Orthorhombic Mg2Zn2STeSe2 from first principles

This crystal was derived from Mg2Cd2STe3 (Pmm2; itself made from Cd4SeTe3 by substitution) by replacing Cd by Zn, then replacing 66.7% of the Te by Se in an ordered pattern.

Our DFT code relaxed the cell in r2SCAN, with our DFT code's soft PAW datasets, plane waves to 500 eV, Gaussian smearing of 0.02 eV. That geometry also served for the hybrid HSE06 (VASP). A copy was also relaxed with PBEsol (our DFT code).

Computing times, on virtual CPUs of a shared AMD EPYC server
Method | k-points | One run
r2SCAN (our DFT code) | 6×3×4 | 47 s on 1 CPU
PBEsol (our DFT code) | 6×3×4 | 30 s on 1 CPU
TASK (VASP) | 6×3×4 | not given
HSE06 (VASP) | 3×2×2 | not given
DD-r2SCANH+SOC (our DFT code) | 3×2×2 | 3 min on 2 CPUs
One run is the wall time to compute the 8-atom cell from scratch, at fixed geometry with those k-points, plus any analysis of its bands, orbitals and charges, which differs between methods. One run of DD-r2SCANH+SOC (our DFT code) leaves out the run for its permittivity.

Spin-orbit coupling is left out of the properties listed below, though the crystal holds Te. The formation energy's elemental references include the S8 molecule.

data_Mg2Zn2STeSe2
_symmetry_space_group_name_H-M 'Pmm2'
_symmetry_Int_Tables_number 25
_cell_length_a 4.141
_cell_length_b 8.296
_cell_length_c 5.846
_cell_angle_alpha 90
_cell_angle_beta 90
_cell_angle_gamma 90
loop_
_atom_site_label
_atom_site_fract_x
_atom_site_fract_y
_atom_site_fract_z
Mg1 0.5 0.2262 0.4957
S1 0.5 0 0.7645
Zn1 0 0 0.9779
Zn2 0 0.5 0.0307
Se1 0 0.2374 0.2372
Te1 0.5 0.5 0.7611

Mg has 1 S at 2.45, 2 Se at 2.57 and 1 Te at 2.75 Å.

Band gap (eV): r2SCAN gives 1.86, HSE06 gives 2.31, PBEsol gives 1.25
Formation energy (eV/atom): r2SCAN gives −1.071, PBEsol gives −0.865
Volume per atom (Å³): r2SCAN gives 25.10, PBEsol gives 24.75
Mean static permittivity: r2SCAN gives 8.4
Bulk modulus (GPa): PBEsol gives 53
Harmonic-mean electron mass (m_e): r2SCAN gives 0.180, PBEsol gives 0.145

In r2SCAN the gap is nearly direct; the valence edge is mainly Te p.

At 0 K, r2SCAN finds no imaginary vibration at the zone centre. Its r2SCAN energy of mixing from Mg2Zn2STe3 and Mg2Zn2SSe3 in the Pmm2 structure is +11 meV/atom.